Relaxed structures: GeSe

One point defect at a time was put into GeSe: Ge vacancy (3-fold site); Se vacancy (4-fold site); Cu interstitial. The perfect cell has 30 atoms. Its lattice was held, and the atoms relaxed.

GeSe (Cm), relaxed in r2SCAN:
{"group": "Cm", "cell": {"a": 6.978, "b": 14.382, "c": 3.725, "beta": 122.26}, "sites": [["Ge", "2a", 0.0023, 0, 0.0026], ["Ge", "4b", 0.0237, 0.3223, 0.5234], ["Se", "2a", 0.2141, 0.5, 0.2145], ["Se", "4b", 0.4557, 0.2986, 0.9556]]}

GeSe (Cm), relaxed in PBEsol:
{"group": "Cm", "cell": {"a": 6.835, "b": 13.524, "c": 3.753, "beta": 123.31}, "sites": [["Ge", "2a", 0.0225, 0, 0.0229], ["Ge", "4b", 0.0149, 0.3337, 0.5144], ["Se", "2a", 0.2159, 0.5, 0.2167], ["Se", "4b", 0.4535, 0.2955, 0.9534]]}

A neutral Ge vacancy (3-fold site) in GeSe (Cm), 30-atom cell, relaxed in r2SCAN:
29
Lattice="5.5869 7.1911 2.9504 5.5869 -7.1911 2.9504 7.4492 0 -5.9008" pbc="T T T"
Ge 7.427 -2.543 -2.72
Ge 7.419 2.651 -2.74
Ge 11.116 -2.494 -2.615
Ge 11.181 2.516 -2.646
Se 5.709 0.031 -2.055
Se 13.144 -0.094 -1.742
Se 9.408 -0.113 -1.556
Ge 3.666 0.198 -0.836
Se 7.55 -2.872 -0.184
Se 3.657 -2.428 -0.154
Se 14.887 2.917 -0.188
Se 11.09 -2.957 -0.147
Se 14.951 -2.878 -0.131
Se 7.471 2.869 -0.135
Se 11.127 2.955 -0.066
Ge 7.377 -0.275 -0.042
Ge 14.989 0.034 -0.046
Ge 5.52 -4.23 0.135
Ge 11.355 -0.361 0.081
Se 3.667 2.453 0.126
Ge 9.284 4.688 0.075
Ge 5.466 4.307 0.217
Se 5.552 -4.253 2.739
Se 5.563 4.319 2.798
Ge 7.514 -2.763 3.217
Ge 7.545 2.814 3.195
Se 12.852 0.118 3.722
Se 9.306 0.071 4.08
Ge 11.206 0.118 5.656

A neutral Ge vacancy (3-fold site) in GeSe (Cm), 30-atom cell, relaxed in PBEsol:
29
Lattice="5.6298 6.7618 2.856 5.6298 -6.7618 2.856 7.5063 0 -5.712" pbc="T T T"
Ge 7.504 -2.306 -2.658
Ge 7.476 2.364 -2.698
Ge 11.213 -2.211 -2.562
Ge 11.263 2.195 -2.636
Se 5.746 0.027 -2.109
Se 13.283 -0.034 -1.654
Se 9.46 -0.042 -1.493
Ge 3.648 0.18 -0.894
Se 15.042 2.764 -0.163
Se 7.66 -2.801 -0.135
Se 11.141 -2.827 -0.105
Se 15.081 -2.739 -0.095
Se 3.685 -2.301 -0.132
Se 7.517 2.695 -0.11
Ge 7.342 -0.234 0
Se 11.248 2.745 -0.043
Ge 9.381 4.458 -0.022
Ge 15.127 0.035 0.126
Se 3.674 2.377 0.128
Ge 11.441 -0.265 0.179
Se 5.591 -3.972 2.706
Se 5.602 4.031 2.741
Ge 11.177 -2.519 3.008
Ge 7.596 2.489 3.046
Ge 11.206 2.628 2.959
Ge 7.532 -2.401 3.063
Se 12.865 0.078 3.466
Se 9.377 0.046 4.012
Ge 11.349 0.053 5.56

A neutral Se vacancy (4-fold site) in GeSe (Cm), 30-atom cell, relaxed in r2SCAN:
29
Lattice="5.5869 7.1911 2.9504 5.5869 -7.1911 2.9504 7.4492 0 -5.9008" pbc="T T T"
Ge 7.469 -2.747 -3.004
Ge 11.217 2.558 -3.009
Ge 7.253 2.265 -2.584
Ge 11.032 -2.49 -2.438
Se 5.732 0.145 -1.897
Se 9.438 -0.293 -1.686
Se 13.097 -0.105 -1.516
Ge 3.62 0.787 -0.715
Se 14.984 -2.967 -0.549
Se 7.365 -3.015 -0.408
Se 11.121 2.761 -0.4
Se 14.95 2.867 -0.184
Se 7.432 2.936 -0.103
Ge 7.472 -0.378 -0.046
Se 11.042 -3.175 0.05
Ge 15.037 -0.399 0.083
Ge 11.236 0.124 0.111
Ge 9.299 4.601 0.19
Ge 9.003 -3.98 1.312
Se 5.764 -4.321 2.549
Ge 5.764 -7.009 2.765
Se 5.623 4.288 2.799
Se 9.268 4.387 2.754
Ge 7.477 -2.42 2.879
Ge 10.997 2.559 3.009
Ge 7.511 2.544 3.159
Ge 11.316 -2.326 3.28
Se 12.894 -0.206 3.683
Se 9.35 0.069 4.212

A neutral Se vacancy (4-fold site) in GeSe (Cm), 30-atom cell, relaxed in PBEsol:
29
Lattice="5.6298 6.7618 2.856 5.6298 -6.7618 2.856 7.5063 0 -5.712" pbc="T T T"
Ge 7.585 -2.427 -2.902
Ge 11.272 2.122 -2.776
Ge 11.224 -2.39 -2.716
Ge 7.456 2.115 -2.696
Se 5.702 0.008 -1.811
Se 9.412 -0.124 -1.608
Se 13.142 -0.151 -1.545
Ge 3.675 0.764 -0.538
Se 15.095 -2.881 -0.372
Se 7.464 -2.854 -0.331
Se 15.044 2.61 -0.278
Se 11.174 -2.929 -0.157
Se 11.267 2.654 -0.235
Se 7.526 2.767 -0.222
Ge 0.139 0.01 -0.045
Ge 7.45 -0.203 0.067
Ge 9.434 4.488 0.136
Ge 15.05 -0.206 0.183
Ge 11.25 -0.147 0.179
Ge 9.227 -3.605 1.347
Se 5.775 -4.008 2.562
Se 5.611 3.917 2.594
Se 9.305 4.171 2.684
Ge 7.553 -2.049 2.937
Ge 7.585 2.273 2.88
Ge 11.089 2.306 2.907
Ge 11.353 -2.175 2.992
Se 12.995 -0.052 3.65
Se 9.375 -0.008 4.094

A neutral Cu interstitial in GeSe (Cm), 30-atom cell, relaxed in r2SCAN:
31
Lattice="5.5869 7.1911 2.9504 5.5869 -7.1911 2.9504 7.4492 0 -5.9008" pbc="T T T"
Ge 7.445 -2.663 -2.922
Ge 11.153 -2.632 -2.913
Ge 11.153 2.442 -2.913
Ge 7.445 2.474 -2.922
Se 13.04 -0.095 -1.778
Se 5.599 -0.095 -1.651
Se 9.283 -0.095 -1.672
Se 7.453 -3.009 -0.366
Se 11.166 -2.983 -0.361
Se 14.896 -2.961 -0.385
Se 7.453 2.82 -0.366
Se 11.166 2.793 -0.361
Se 14.896 2.771 -0.385
Ge 9.314 -4.752 0.042
Ge 3.691 -0.095 -0.017
Ge 7.45 -0.095 -0.03
Ge 11.164 -0.095 -0.028
Ge 14.886 -0.095 -0.035
Ge 9.314 4.562 0.042
Cu 7.472 -0.095 2.357
Se 5.589 -4.364 2.581
Se 9.308 -4.363 2.586
Se 5.589 4.175 2.581
Se 9.308 4.173 2.586
Ge 5.655 7.096 2.867
Ge 7.451 -2.644 2.96
Ge 11.183 -2.613 2.986
Ge 11.183 2.423 2.986
Ge 7.451 2.454 2.96
Se 9.301 -0.095 4.145
Se 13.064 -0.095 4.119

A neutral Cu interstitial in GeSe (Cm), 30-atom cell, relaxed in PBEsol:
31
Lattice="5.6298 6.7618 2.856 5.6298 -6.7618 2.856 7.5063 0 -5.712" pbc="T T T"
Ge 7.639 -0.089 -5.575
Ge 7.495 -2.354 -2.882
Ge 7.495 2.176 -2.882
Ge 11.26 -2.269 -2.842
Ge 11.26 2.091 -2.842
Se 5.608 -0.089 -1.696
Se 9.378 -0.089 -1.733
Se 13.089 -0.089 -1.671
Se 7.503 -2.857 -0.367
Se 11.236 -2.835 -0.351
Se 15.026 -2.85 -0.379
Se 7.503 2.679 -0.367
Se 11.236 2.657 -0.351
Se 15.026 2.671 -0.379
Ge 9.387 -4.618 -0.046
Ge 7.504 -0.089 -0.009
Ge 9.387 4.439 -0.046
Ge 3.727 -0.089 0.078
Ge 11.135 -0.089 0.132
Ge 14.998 -0.089 0.085
Cu 7.535 -0.089 2.385
Se 5.609 -4.099 2.497
Se 9.418 -4.099 2.476
Se 5.609 3.92 2.497
Se 9.418 3.92 2.476
Ge 7.516 -2.485 2.817
Ge 11.266 -2.274 2.845
Ge 11.266 2.095 2.845
Ge 7.516 2.306 2.817
Se 13.145 -0.089 3.99
Se 9.438 -0.089 4.07
